Relaxed structures: Be2Zn4SSe5

One point defect at a time was put into Be2Zn4SSe5: Se-on-S antisite; Be-on-Zn antisite (site 1 of 4); S-on-Se antisite (site 5 of 5). The perfect cell has 48 atoms. Its lattice was held, and the atoms relaxed.

A neutral Se-on-S antisite in Be2Zn4SSe5 (P3m1), 48-atom cell, relaxed in HSE06:
{"group": "P3m1", "cell": {"a": 7.74, "c": 19.029}, "sites": [["Be", "1b", "1/3", "2/3", 0.4979], ["Be", "1c", "2/3", "1/3", 0.1721], ["Be", "3d", 0.1667, 0.3333, 0.1722], ["Be", "3d", 0.3326, 0.1663, 0.5023], ["S", "3d", 0.3337, 0.1669, 0.6119], ["Se", "1a", 0, 0, 0.4663], ["Se", "1a", 0, 0, 0.961], ["Se", "1b", "1/3", "2/3", 0.1371], ["Se", "1b", "1/3", "2/3", 0.613], ["Se", "1c", "2/3", "1/3", 0.288], ["Se", "1c", "2/3", "1/3", 0.7815], ["Se", "3d", 0.1656, 0.3311, 0.7832], ["Se", "3d", 0.1666, 0.3332, 0.2885], ["Se", "3d", 0.3335, 0.1668, 0.1373], ["Se", "3d", 0.5001, 0.0001, 0.9592], ["Se", "3d", 0.5006, 0.0012, 0.4654], ["Zn", "1a", 0, 0, 0.3373], ["Zn", "1a", 0, 0, 0.8334], ["Zn", "1b", "1/3", "2/3", 0.0081], ["Zn", "1c", "2/3", "1/3", 0.6527], ["Zn", "3d", 0.1618, 0.3235, 0.6546], ["Zn", "3d", 0.3345, 0.1672, 0.0085], ["Zn", "3d", 0.5002, 0.0004, 0.8307], ["Zn", "3d", 0.5004, 0.0008, 0.3368]]}

A neutral Se-on-S antisite in Be2Zn4SSe5 (P3m1), 48-atom cell, relaxed in PBEsol:
{"group": "P3m1", "cell": {"a": 7.668, "c": 18.838}, "sites": [["Be", "1b", "1/3", "2/3", 0.4977], ["Be", "1c", "2/3", "1/3", 0.1714], ["Be", "3d", "1/6", "1/3", 0.1716], ["Be", "3d", 0.3327, 0.1663, 0.5022], ["S", "3d", 0.3339, 0.1669, 0.6127], ["Se", "1a", 0, 0, 0.4663], ["Se", "1a", 0, 0, 0.961], ["Se", "1b", "1/3", "2/3", 0.1366], ["Se", "1b", "1/3", "2/3", 0.6138], ["Se", "1c", "2/3", "1/3", 0.2882], ["Se", "1c", "2/3", "1/3", 0.7817], ["Se", "3d", 0.1655, 0.331, 0.7834], ["Se", "3d", 0.1666, 0.3333, 0.2888], ["Se", "3d", 0.3335, 0.1668, 0.1368], ["Se", "3d", 0.5, 0.0001, 0.9589], ["Se", "3d", 0.5007, 0.0013, 0.4654], ["Zn", "1a", 0, 0, 0.3375], ["Zn", "1a", 0, 0, 0.8336], ["Zn", "1b", "1/3", "2/3", 0.0077], ["Zn", "1c", "2/3", "1/3", 0.653], ["Zn", "3d", 0.1614, 0.3229, 0.655], ["Zn", "3d", 0.3346, 0.1673, 0.0082], ["Zn", "3d", 0.5002, 0.0004, 0.8306], ["Zn", "3d", 0.5004, 0.0009, 0.337]]}

A neutral Se-on-S antisite in Be2Zn4SSe5 (P3m1), 48-atom cell, relaxed in r2SCAN:
{"group": "P3m1", "cell": {"a": 7.715, "c": 18.958}, "sites": [["Be", "1a", 0, 0, 0.4981], ["Be", "1b", "1/3", "2/3", 0.1716], ["Be", "3d", 0.3333, 0.1667, 0.1718], ["Be", "3d", 0.5004, 0.0007, 0.5026], ["S", "3d", 0.0004, 0.5002, 0.6129], ["Se", "1a", 0, 0, 0.1361], ["Se", "1a", 0, 0, 0.614], ["Se", "1b", "1/3", "2/3", 0.2883], ["Se", "1b", "1/3", "2/3", 0.7819], ["Se", "1c", "2/3", "1/3", 0.466], ["Se", "1c", "2/3", "1/3", 0.9607], ["Se", "3d", 0.0002, 0.5001, 0.1363], ["Se", "3d", 0.1667, 0.3335, 0.9589], ["Se", "3d", 0.1673, 0.3346, 0.4651], ["Se", "3d", 0.3334, 0.1667, 0.2889], ["Se", "3d", 0.3355, 0.1678, 0.7836], ["Zn", "1a", 0, 0, 0.0074], ["Zn", "1b", "1/3", "2/3", 0.6533], ["Zn", "1c", "2/3", "1/3", 0.3373], ["Zn", "1c", "2/3", "1/3", 0.8334], ["Zn", "3d", 0.0011, 0.5006, 0.0078], ["Zn", "3d", 0.1669, 0.3337, 0.8306], ["Zn", "3d", 0.1671, 0.3342, 0.3368], ["Zn", "3d", 0.3434, 0.1717, 0.6553]]}

A neutral Be-on-Zn antisite (site 1 of 4) in Be2Zn4SSe5 (P3m1), 48-atom cell, relaxed in HSE06:
{"group": "P3m1", "cell": {"a": 7.74, "c": 19.029}, "sites": [["Be", "1a", 0, 0, 0.0069], ["Be", "1a", 0, 0, 0.5027], ["Be", "1b", "1/3", "2/3", 0.1719], ["Be", "3d", 0.0003, 0.5002, 0.5029], ["Be", "3d", 0.3311, 0.1656, 0.1696], ["S", "1a", 0, 0, 0.6122], ["S", "3d", 0.0009, 0.5004, 0.6129], ["Se", "1a", 0, 0, 0.1279], ["Se", "1b", "1/3", "2/3", 0.2885], ["Se", "1b", "1/3", "2/3", 0.7866], ["Se", "1c", "2/3", "1/3", 0.4657], ["Se", "1c", "2/3", "1/3", 0.9583], ["Se", "3d", 0.0003, 0.5001, 0.1365], ["Se", "3d", 0.1567, 0.3134, 0.9636], ["Se", "3d", 0.1666, 0.3333, 0.4663], ["Se", "3d", 0.3314, 0.1657, 0.2867], ["Se", "3d", 0.3321, 0.166, 0.7824], ["Zn", "1b", "1/3", "2/3", 0.6558], ["Zn", "1c", "2/3", "1/3", 0.3354], ["Zn", "1c", "2/3", "1/3", 0.83], ["Zn", "3d", 0.0005, 0.5002, 0.0076], ["Zn", "3d", 0.1649, 0.3297, 0.8341], ["Zn", "3d", 0.1664, 0.3328, 0.337], ["Zn", "3d", 0.333, 0.1665, 0.6531]]}

A neutral Be-on-Zn antisite (site 1 of 4) in Be2Zn4SSe5 (P3m1), 48-atom cell, relaxed in PBEsol:
{"group": "P3m1", "cell": {"a": 7.668, "c": 18.838}, "sites": [["Be", "1a", 0, 0, 0.0065], ["Be", "1a", 0, 0, 0.5025], ["Be", "1b", "1/3", "2/3", 0.1714], ["Be", "3d", 0.0003, 0.5001, 0.5028], ["Be", "3d", 0.331, 0.1655, 0.1692], ["S", "1a", 0, 0, 0.613], ["S", "3d", 0.0009, 0.5004, 0.6137], ["Se", "1a", 0, 0, 0.1277], ["Se", "1b", "1/3", "2/3", 0.2888], ["Se", "1b", "1/3", "2/3", 0.7865], ["Se", "1c", "2/3", "1/3", 0.4658], ["Se", "1c", "2/3", "1/3", 0.9582], ["Se", "3d", 0.0003, 0.5001, 0.1361], ["Se", "3d", 0.1572, 0.3144, 0.9631], ["Se", "3d", 0.1666, 0.3333, 0.4664], ["Se", "3d", 0.3315, 0.1658, 0.2872], ["Se", "3d", 0.3321, 0.1661, 0.7825], ["Zn", "1b", "1/3", "2/3", 0.656], ["Zn", "1c", "2/3", "1/3", 0.3357], ["Zn", "1c", "2/3", "1/3", 0.8299], ["Zn", "3d", 0.0007, 0.5004, 0.0071], ["Zn", "3d", 0.165, 0.33, 0.8338], ["Zn", "3d", 0.1664, 0.3328, 0.3373], ["Zn", "3d", 0.333, 0.1665, 0.6534]]}

A neutral Be-on-Zn antisite (site 1 of 4) in Be2Zn4SSe5 (P3m1), 48-atom cell, relaxed in r2SCAN:
{"group": "P3m1", "cell": {"a": 7.715, "c": 18.958}, "sites": [["Be", "1a", 0, 0, 0.0062], ["Be", "1a", 0, 0, 0.5029], ["Be", "1b", "1/3", "2/3", 0.1716], ["Be", "3d", 0.0003, 0.5001, 0.5032], ["Be", "3d", 0.3312, 0.1656, 0.1695], ["S", "1a", 0, 0, 0.6132], ["S", "3d", 0.0008, 0.5004, 0.6139], ["Se", "1a", 0, 0, 0.1275], ["Se", "1b", "1/3", "2/3", 0.2889], ["Se", "1b", "1/3", "2/3", 0.7866], ["Se", "1c", "2/3", "1/3", 0.4655], ["Se", "1c", "2/3", "1/3", 0.9581], ["Se", "3d", 0.0003, 0.5001, 0.1356], ["Se", "3d", 0.1575, 0.315, 0.9628], ["Se", "3d", 0.1666, 0.3333, 0.4661], ["Se", "3d", 0.3316, 0.1658, 0.2873], ["Se", "3d", 0.3322, 0.1661, 0.7827], ["Zn", "1b", "1/3", "2/3", 0.6562], ["Zn", "1c", "2/3", "1/3", 0.3356], ["Zn", "1c", "2/3", "1/3", 0.83], ["Zn", "3d", 0.0006, 0.5003, 0.0069], ["Zn", "3d", 0.165, 0.3301, 0.8337], ["Zn", "3d", 0.1664, 0.3328, 0.3371], ["Zn", "3d", 0.333, 0.1665, 0.6537]]}

A neutral S-on-Se antisite (site 5 of 5) in Be2Zn4SSe5 (P3m1), 48-atom cell, relaxed in HSE06:
{"group": "P3m1", "cell": {"a": 7.74, "c": 19.029}, "sites": [["Be", "1a", 0, 0, 0.5027], ["Be", "1b", "1/3", "2/3", 0.1716], ["Be", "3d", 0.3223, 0.1612, 0.1713], ["Be", "3d", 0.5001, 0.0002, 0.5025], ["S", "1a", 0, 0, 0.1378], ["S", "1a", 0, 0, 0.6121], ["S", "3d", 0, 0.5, 0.6121], ["Se", "1b", "1/3", "2/3", 0.2885], ["Se", "1b", "1/3", "2/3", 0.7828], ["Se", "1c", "2/3", "1/3", 0.4654], ["Se", "1c", "2/3", "1/3", 0.9592], ["Se", "3d", 0.0007, 0.5004, 0.137], ["Se", "3d", 0.1653, 0.3305, 0.9603], ["Se", "3d", 0.1666, 0.3333, 0.4665], ["Se", "3d", 0.3313, 0.1656, 0.2878], ["Se", "3d", 0.3332, 0.1666, 0.7818], ["Zn", "1a", 0, 0, 0.0131], ["Zn", "1b", "1/3", "2/3", 0.6532], ["Zn", "1c", "2/3", "1/3", 0.3355], ["Zn", "1c", "2/3", "1/3", 0.8308], ["Zn", "3d", 0.0006, 0.5003, 0.0082], ["Zn", "3d", 0.1661, 0.3322, 0.8314], ["Zn", "3d", 0.1668, 0.3336, 0.3376], ["Zn", "3d", 0.3333, 0.1667, 0.6527]]}

A neutral S-on-Se antisite (site 5 of 5) in Be2Zn4SSe5 (P3m1), 48-atom cell, relaxed in PBEsol:
{"group": "P3m1", "cell": {"a": 7.668, "c": 18.838}, "sites": [["Be", "1a", 0, 0, 0.5026], ["Be", "1b", "1/3", "2/3", 0.1711], ["Be", "3d", 0.3222, 0.1611, 0.1706], ["Be", "3d", 0.5001, 0.0003, 0.5024], ["S", "1a", 0, 0, 0.1372], ["S", "1a", 0, 0, 0.613], ["S", "3d", 0, 0.5, 0.6129], ["Se", "1b", "1/3", "2/3", 0.2888], ["Se", "1b", "1/3", "2/3", 0.7831], ["Se", "1c", "2/3", "1/3", 0.4653], ["Se", "1c", "2/3", "1/3", 0.959], ["Se", "3d", 0.0004, 0.5002, 0.1366], ["Se", "3d", 0.1652, 0.3303, 0.9601], ["Se", "3d", 0.1666, 0.3333, 0.4665], ["Se", "3d", 0.3313, 0.1656, 0.288], ["Se", "3d", 0.3332, 0.1666, 0.782], ["Zn", "1a", 0, 0, 0.013], ["Zn", "1b", "1/3", "2/3", 0.6536], ["Zn", "1c", "2/3", "1/3", 0.3356], ["Zn", "1c", "2/3", "1/3", 0.8307], ["Zn", "3d", 0.0006, 0.5003, 0.0078], ["Zn", "3d", 0.166, 0.3321, 0.8314], ["Zn", "3d", 0.1668, 0.3335, 0.3378], ["Zn", "3d", 0.3333, 0.1667, 0.653]]}

A neutral S-on-Se antisite (site 5 of 5) in Be2Zn4SSe5 (P3m1), 48-atom cell, relaxed in r2SCAN:
{"group": "P3m1", "cell": {"a": 7.715, "c": 18.958}, "sites": [["Be", "1a", 0, 0, 0.5029], ["Be", "1b", "1/3", "2/3", 0.1712], ["Be", "3d", 0.3225, 0.1612, 0.1709], ["Be", "3d", 0.5001, 0.0002, 0.5028], ["S", "1a", 0, 0, 0.1368], ["S", "1a", 0, 0, 0.6131], ["S", "3d", 0, 0.5, 0.6131], ["Se", "1b", "1/3", "2/3", 0.2889], ["Se", "1b", "1/3", "2/3", 0.7832], ["Se", "1c", "2/3", "1/3", 0.4651], ["Se", "1c", "2/3", "1/3", 0.9588], ["Se", "3d", 0.0006, 0.5003, 0.136], ["Se", "3d", 0.1653, 0.3305, 0.96], ["Se", "3d", 0.1666, 0.3333, 0.4662], ["Se", "3d", 0.3313, 0.1657, 0.2881], ["Se", "3d", 0.3332, 0.1666, 0.7822], ["Zn", "1a", 0, 0, 0.0125], ["Zn", "1b", "1/3", "2/3", 0.6539], ["Zn", "1c", "2/3", "1/3", 0.3355], ["Zn", "1c", "2/3", "1/3", 0.8307], ["Zn", "3d", 0.0005, 0.5003, 0.0074], ["Zn", "3d", 0.1661, 0.3322, 0.8314], ["Zn", "3d", 0.1668, 0.3335, 0.3376], ["Zn", "3d", 0.3333, 0.1667, 0.6533]]}
